Relaxed structures: C9H10N2

In C9H10N2, every N atom was replaced by P, As or Sb. Each began in the structure of C9H10N2, and the atoms and the lattice relaxed within its symmetry.

C9H10N2 (P21), relaxed in HSE06+D3 (VASP):
{"group": "P2_1", "cell": {"a": 5.952, "b": 7.329, "c": 8.97, "beta": 100.14}, "sites": [["C", "2a", 0.0189, 0.0223, 0.3513], ["C", "2a", 0.1266, 0.5884, 0.142], ["C", "2a", 0.1978, 0.1391, 0.3422], ["C", "2a", 0.1986, 0.4835, 0.755], ["C", "2a", 0.2125, 0.5601, 0.9098], ["C", "2a", 0.2703, 0.9974, 0.5681], ["C", "2a", 0.3057, 0.7044, 0.1346], ["C", "2a", 0.3569, 0.1233, 0.4801], ["C", "2a", 0.3602, 0.6867, 0.9872], ["H", "2a", 0.0336, 0.5621, 0.2324], ["H", "2a", 0.0343, 0.3428, 0.4736], ["H", "2a", 0.0545, 0.9097, 0.0222], ["H", "2a", 0.2128, 0.2247, 0.2467], ["H", "2a", 0.2233, 0.3354, 0.7618], ["H", "2a", 0.3375, 0.9463, 0.6797], ["H", "2a", 0.343, 0.5366, 0.7079], ["H", "2a", 0.3855, 0.793, 0.2243], ["H", "2a", 0.4851, 0.6969, 0.4891], ["H", "2a", 0.4939, 0.7574, 0.9434], ["N", "2a", 0.0667, 0.9373, 0.4884], ["N", "2a", 0.0727, 0.5021, 0.0058]]}

C9H10N2 (P21), relaxed in rVV10 (our DFT code):
{"group": "P2_1", "cell": {"a": 5.857, "b": 7.269, "c": 8.97, "beta": 100.01}, "sites": [["C", "2a", 0.0249, 0.0224, 0.353], ["C", "2a", 0.1266, 0.5882, 0.1457], ["C", "2a", 0.1965, 0.482, 0.7544], ["C", "2a", 0.2108, 0.1386, 0.3439], ["C", "2a", 0.2117, 0.5599, 0.9102], ["C", "2a", 0.2777, 0.0005, 0.5743], ["C", "2a", 0.3131, 0.7031, 0.1379], ["C", "2a", 0.367, 0.6854, 0.9889], ["C", "2a", 0.3703, 0.1246, 0.4839], ["H", "2a", 0.0312, 0.5626, 0.2368], ["H", "2a", 0.0377, 0.3461, 0.4675], ["H", "2a", 0.066, 0.9109, 0.0208], ["H", "2a", 0.22, 0.3314, 0.7612], ["H", "2a", 0.2296, 0.223, 0.2469], ["H", "2a", 0.3432, 0.9511, 0.6878], ["H", "2a", 0.3452, 0.5345, 0.7069], ["H", "2a", 0.398, 0.7907, 0.2285], ["H", "2a", 0.4674, 0.6983, 0.4855], ["H", "2a", 0.4946, 0.255, 0.0551], ["N", "2a", 0.0675, 0.5023, 0.0075], ["N", "2a", 0.0693, 0.9392, 0.4933]]}

C9H10N2 (P21), relaxed in r2SCAN+D3(BJ) (our DFT code):
{"group": "P2_1", "cell": {"a": 5.922, "b": 7.149, "c": 9.004, "beta": 100.73}, "sites": [["C", "2a", 0.0167, 0.0237, 0.3477], ["C", "2a", 0.1229, 0.5879, 0.1458], ["C", "2a", 0.2026, 0.4871, 0.7605], ["C", "2a", 0.204, 0.1361, 0.3398], ["C", "2a", 0.2134, 0.5636, 0.9152], ["C", "2a", 0.265, 0.996, 0.5682], ["C", "2a", 0.3088, 0.7031, 0.1439], ["C", "2a", 0.361, 0.1184, 0.4797], ["C", "2a", 0.366, 0.688, 0.9976], ["H", "2a", 0.0257, 0.5602, 0.2332], ["H", "2a", 0.0504, 0.3478, 0.4761], ["H", "2a", 0.0631, 0.9126, 0.0244], ["H", "2a", 0.2252, 0.2204, 0.244], ["H", "2a", 0.2312, 0.3355, 0.7666], ["H", "2a", 0.3278, 0.9443, 0.6808], ["H", "2a", 0.3475, 0.5447, 0.7157], ["H", "2a", 0.3902, 0.7897, 0.2361], ["H", "2a", 0.4758, 0.6879, 0.4887], ["H", "2a", 0.4959, 0.2589, 0.0425], ["N", "2a", 0.0575, 0.9394, 0.4865], ["N", "2a", 0.0677, 0.5043, 0.0073]]}

C9H10P2 (P21), relaxed in rVV10 (our DFT code):
{"group": "P2_1", "cell": {"a": 5.123, "b": 10.091, "c": 8.925, "beta": 98.96}, "sites": [["C", "2a", 0.0014, 0.9984, 0.3346], ["C", "2a", 0.0843, 0.6336, 0.1907], ["C", "2a", 0.1794, 0.1001, 0.3462], ["C", "2a", 0.2023, 0.5444, 0.9369], ["C", "2a", 0.2252, 0.4725, 0.792], ["C", "2a", 0.2544, 0.7116, 0.127], ["C", "2a", 0.3205, 0.6616, 0.9847], ["C", "2a", 0.3385, 0.0006, 0.5839], ["C", "2a", 0.3694, 0.101, 0.4857], ["H", "2a", 0.0181, 0.6521, 0.2988], ["H", "2a", 0.1211, 0.4018, 0.4245], ["H", "2a", 0.179, 0.1758, 0.2587], ["H", "2a", 0.2391, 0.9882, 0.9777], ["H", "2a", 0.2395, 0.365, 0.8129], ["H", "2a", 0.3373, 0.8033, 0.1789], ["H", "2a", 0.4112, 0.5017, 0.7527], ["H", "2a", 0.4558, 0.7141, 0.9219], ["H", "2a", 0.4647, 0.9837, 0.6919], ["H", "2a", 0.4741, 0.6751, 0.4927], ["P", "2a", 0.0336, 0.4798, 0.0871], ["P", "2a", 0.0943, 0.8852, 0.4931]]}

C9H10P2 (P21), relaxed in r2SCAN+D3(BJ) (our DFT code):
{"group": "P2_1", "cell": {"a": 5.188, "b": 10.059, "c": 8.914, "beta": 101.3}, "sites": [["C", "2a", 0.0001, 0.4994, 0.6693], ["C", "2a", 0.0701, 0.6335, 0.1912], ["C", "2a", 0.1848, 0.0967, 0.3437], ["C", "2a", 0.1989, 0.5467, 0.9441], ["C", "2a", 0.2269, 0.4768, 0.8002], ["C", "2a", 0.2457, 0.7109, 0.1373], ["C", "2a", 0.3175, 0.6625, 0.9982], ["C", "2a", 0.3358, 0.9985, 0.5853], ["C", "2a", 0.3744, 0.0957, 0.4863], ["H", "2a", 0.0003, 0.1511, 0.7042], ["H", "2a", 0.1257, 0.4071, 0.4309], ["H", "2a", 0.1894, 0.1701, 0.255], ["H", "2a", 0.2432, 0.9877, 0.9896], ["H", "2a", 0.2488, 0.3698, 0.821], ["H", "2a", 0.3285, 0.8007, 0.1945], ["H", "2a", 0.408, 0.5098, 0.7653], ["H", "2a", 0.4562, 0.7145, 0.9424], ["H", "2a", 0.4604, 0.981, 0.6958], ["H", "2a", 0.4642, 0.6661, 0.4902], ["P", "2a", 0.0241, 0.4823, 0.0844], ["P", "2a", 0.0851, 0.8884, 0.4916]]}

C9H10As2 (P21), relaxed in rVV10 (our DFT code):
{"group": "P2_1", "cell": {"a": 4.996, "b": 10.218, "c": 9.346, "beta": 91.17}, "sites": [["As", "2a", 0.0524, 0.4592, 0.0972], ["As", "2a", 0.1071, 0.8867, 0.493], ["C", "2a", 0.0034, 0.4945, 0.6739], ["C", "2a", 0.1441, 0.63, 0.1799], ["C", "2a", 0.1446, 0.1056, 0.3245], ["C", "2a", 0.2133, 0.5251, 0.9195], ["C", "2a", 0.2149, 0.4504, 0.7809], ["C", "2a", 0.2935, 0.6997, 0.0875], ["C", "2a", 0.3262, 0.0369, 0.5524], ["C", "2a", 0.3262, 0.1277, 0.4468], ["C", "2a", 0.3313, 0.6426, 0.9462], ["H", "2a", 0.1025, 0.6575, 0.2898], ["H", "2a", 0.1273, 0.1773, 0.238], ["H", "2a", 0.141, 0.4172, 0.4177], ["H", "2a", 0.1906, 0.3449, 0.8009], ["H", "2a", 0.2412, 0.9915, 0.9437], ["H", "2a", 0.3829, 0.7942, 0.1153], ["H", "2a", 0.4122, 0.4614, 0.7307], ["H", "2a", 0.4491, 0.6937, 0.8662], ["H", "2a", 0.4533, 0.0401, 0.6484], ["H", "2a", 0.4568, 0.2135, 0.4507]]}

C9H10As2 (P21), relaxed in r2SCAN+D3(BJ) (our DFT code):
{"group": "P2_1", "cell": {"a": 5.062, "b": 10.218, "c": 9.283, "beta": 91.67}, "sites": [["As", "2a", 0.0534, 0.4623, 0.0939], ["As", "2a", 0.1025, 0.8896, 0.4929], ["C", "2a", 0.0026, 0.4952, 0.6734], ["C", "2a", 0.1406, 0.6294, 0.1786], ["C", "2a", 0.1476, 0.1041, 0.3238], ["C", "2a", 0.2113, 0.5268, 0.9193], ["C", "2a", 0.2133, 0.4529, 0.7804], ["C", "2a", 0.2897, 0.6994, 0.0885], ["C", "2a", 0.3218, 0.0349, 0.5529], ["C", "2a", 0.3273, 0.1247, 0.4466], ["C", "2a", 0.3281, 0.6434, 0.9469], ["H", "2a", 0.0983, 0.6561, 0.2883], ["H", "2a", 0.1323, 0.1745, 0.2363], ["H", "2a", 0.138, 0.4188, 0.4192], ["H", "2a", 0.1934, 0.348, 0.8001], ["H", "2a", 0.2329, 0.9916, 0.9478], ["H", "2a", 0.3775, 0.7929, 0.1183], ["H", "2a", 0.4053, 0.4656, 0.7302], ["H", "2a", 0.4444, 0.6941, 0.8676], ["H", "2a", 0.4467, 0.037, 0.6494], ["H", "2a", 0.4598, 0.2083, 0.4508]]}
